Trigonal Ga3Al2InN6 from first principles

This crystal was modelled from GaAlN2 (P3m1; itself made from GaN by substitution) by replacing 33.3% of the Al by In in an ordered pattern.

The geometry is from r2SCAN (our DFT code, 500 eV cutoff) under symmetry constraints. Single-point runs followed with the hybrid HSE06@PBE (GPAW). Values from the machine-learned potential SevenNet-0+D3(BJ) follow a separate relaxation.

Computing times, on virtual CPUs of a shared Intel Xeon (Granite Rapids) server
Method | k-points | One run
r2SCAN (our DFT code) | 6×6×6 | 1.7 min on 1 CPU
r2SCAN (VASP) | 6×6×6 | not given
r2SCAN+rVV10 (our DFT code) | 6×6×6 | 63 s on 1 CPU
HSE06@PBE (GPAW) | 3×3×3 | not given
SevenNet-0+D3(BJ) | n/a | 1.4 s on 1 CPU
One run is the wall time to compute the 12-atom cell from scratch, at fixed geometry with those k-points, plus any analysis of its bands, orbitals and charges, which differs between methods.

The crystal is trigonal (P31m). Its primitive cell in fractional coordinates:
a, b, c = 5.192, 5.57, 5.57 Å; α, β, γ = 120°, 90°, 90°
N 0.9127 0 0
N 0.863 0.3333 0.6667
N 0.863 0.6667 0.3333
N 0.3752 0 0.6311
N 0.3752 0.3689 0.3689
N 0.3752 0.6311 0
In 0.4937 0 0
Al 0.4962 0.3333 0.6667
Al 0.4962 0.6667 0.3333
Ga 0.9999 0 0.6567
Ga 0.9999 0.3433 0.3433
Ga 0.9999 0.6567 0

Method | Band gap (eV) | Formation energy (eV/atom) | Volume per atom (Å³) | Bulk modulus (GPa)
r2SCAN | 2.56 | −0.879 | 11.63 | 191
HSE06@PBE | 3.35 | n/a | n/a | n/a
SevenNet-0+D3(BJ) | n/a | −0.824 | 11.69 | 183

In r2SCAN the gap is direct in this ordered cell; the valence edge is mainly N p; the conduction edge is mainly N s and Ga s.

At 0 K, r2SCAN finds no imaginary vibration at the zone centre. Its r2SCAN energy of mixing from GaAlN2 and GaInN2 in the P3m1 structure is −24 meV/atom.